Computed properties of ZnHfF6 (P-31c)

ZnHfF6 was built from ZnTiF6 (P-31c) by replacing Ti by Hf.

How was it computed?
We optimised the atoms and lattice with plane-wave PBEsol in Quantum ESPRESSO, keeping the symmetry. We then ran the hybrid HSE06 (VASP) on the result. For comparison we relaxed it with the machine-learned potential SevenNet-0.

Computing times, on virtual CPUs of a shared Intel Xeon server
Method | k-points | One run
PBEsol (Quantum ESPRESSO) | 6×6×3 | 2.8 min on 6 CPUs
r2SCAN (VASP) | 6×6×3 | not given
OFR2 (VASP) | 6×6×3 | not given
DD-RSH-CAM (VASP) | 3×3×2 | not given
HSE06 (VASP) | 3×3×2 | not given
HSE06+BSE (VASP) | 4×4×2 | not given
SevenNet-0 | n/a | under 1 s on 1 CPU
One run is the wall time to compute the 16-atom cell from scratch, at fixed geometry with those k-points, plus any analysis of its bands, orbitals and charges, which differs between methods. One run of DD-RSH-CAM (VASP) leaves out the run for its permittivity. The time of a method with +BSE in its name includes its semilocal bands and screening, but not the run whose gap it borrows.

What does the calculation predict?
Property | Method and value
Band gap (eV) | PBEsol gives 6.13, HSE06 gives 8.66
Formation energy (eV/atom) | PBEsol gives −3.250, SevenNet-0 gives −3.223
Volume per atom (Å³) | PBEsol gives 13.94, SevenNet-0 gives 14.77
Bulk modulus (GPa) | PBEsol gives 25, SevenNet-0 gives 28

In PBEsol the gap is indirect; the valence edge is mainly F p and Zn d. Local-orbital LDA in the program SIESTA disagrees on the volume per atom, giving 11.89 Å³. The hybrid DD-RSH-CAM in the program VASP disagrees on the band gap, giving 12.95 eV. Excitons were added by the Bethe-Salpeter equation (HSE06+BSE, in VASP), on PBEsol bands moved rigidly to the gap of HSE06. In tests, such excitons' binding energies lay up to 35% above those of published calculations. The ions are held still. In a polar crystal their screening weakens the real binding, at times severalfold if it is well under 1 eV. The equation's k-mesh and limited bands can put its refractive index 5% off, or 10% near the absorption edge. HSE06's gap is often 1 to 3 eV too narrow in a wide-gap crystal, and about 1 eV in a thin film, which puts the excitons too low by as much, and an index up to 15% too high. In HSE06+BSE, the lowest direct exciton's binding energy is 2.31 eV, the lowest bright exciton's energy is 6.40 eV and the mean refractive index at 589 nm is 1.55. The binding energy counts from the smallest direct gap, and that exciton is bright.

What is known of its stability?
At 0 K, local-orbital LDA in the program SIESTA finds no imaginary vibration at the zone centre.

Where are the atoms?
The crystal is trigonal (P-31c). Its primitive cell in extended XYZ format, in Å:
16
Lattice="5.1882 0 0 -2.5941 4.4931 0 0 0 9.5711" pbc="T T T"
F -0.618 1.502 1.167
F 3.212 2.991 8.405
F 1.602 3.207 1.167
F 0.992 1.286 8.405
F -0.984 4.277 1.167
F 3.578 0.216 8.405
F 0.984 4.277 3.619
F 1.61 0.216 5.952
F 0.618 1.502 3.619
F 1.976 2.991 5.952
F -1.602 3.207 3.619
F 4.196 1.286 5.952
Hf 0 0 0
Hf 0 0 4.786
Zn 0 2.995 2.393
Zn 2.594 1.498 7.178